Crystal record: NaEuCd2 (P4/mmm)

NaEuCd2 was derived from NaEuTl2 (P4/mmm; itself made from SrTl by substitution) by replacing Tl by Cd.

Method
The geometry is from PBE (VASP, 500 eV cutoff) under symmetry constraints. Single-point runs followed with LAK (VASP). Values from the machine-learned potential SevenNet-l3i5 follow a separate relaxation.

Computing times, on virtual CPUs of a shared server
Method | k-points | One run
PBE (VASP) | 9×9×5 | 2.9 min on 6 CPUs
LAK (VASP) | 9×9×5 | 24 min on 4 CPUs
SevenNet-l3i5 | n/a | under 1 s on 1 CPU
One run is the wall time to compute the 4-atom cell from scratch, at fixed geometry with those k-points, plus any analysis of its bands, orbitals and charges, which differs between methods.

The density of states is a broadened average over interpolated bands, and can be 20% or more from the value at the Fermi level itself. PBE: Without U the 4f levels lie too near the Fermi level. LAK: Without U the 4f levels lie too near the Fermi level. The Fermi velocity is from interpolated bands, which at times puts it 10 to 20% too low. Bulk NaEuCd2 was computed with parallel spins. At its relaxed geometry under PBE, one antiparallel start ends within 15 meV per magnetic atom, so the true order is left open.

Structure
The crystal is tetragonal (P4/mmm). Its primitive cell in JSON:
{"lattice_angstrom": [[3.8606, 0.0, 0.0], [0.0, 3.8606, 0.0], [0.0, 0.0, 7.6769]], "species": ["Na", "Eu", "Cd", "Cd"], "fractional": [[0.0, 0.0, 0.5], [0.0, 0.0, 0.0], [0.5, 0.5, 0.2648], [0.5, 0.5, 0.7352]]}

Properties
Property | Method and value
Formation energy (eV/atom) | PBE gives −0.202, SevenNet-l3i5 gives −0.185
Spin moment per atom (μB) | PBE gives 1.81, LAK gives 1.96
Volume per atom (Å³) | PBE gives 28.60, SevenNet-l3i5 gives 30.02
Bulk modulus (GPa) | SevenNet-l3i5 gives 15
Density of states at E_F (states/eV per atom) | PBE gives 0.89, LAK gives 0.60
Mean Fermi velocity (10⁵ m/s) | PBE gives 3.4, LAK gives 5.4

It has no band gap in PBE, and the states at the Fermi level are mainly Eu f. With 12×12×6 k-points in place of 9×9×5, PBE gives a mean Fermi velocity of 4.1 × 10⁵ m/s.

Stability
At 0 K, SevenNet-l3i5 finds no imaginary vibration in a supercell of 16 atoms.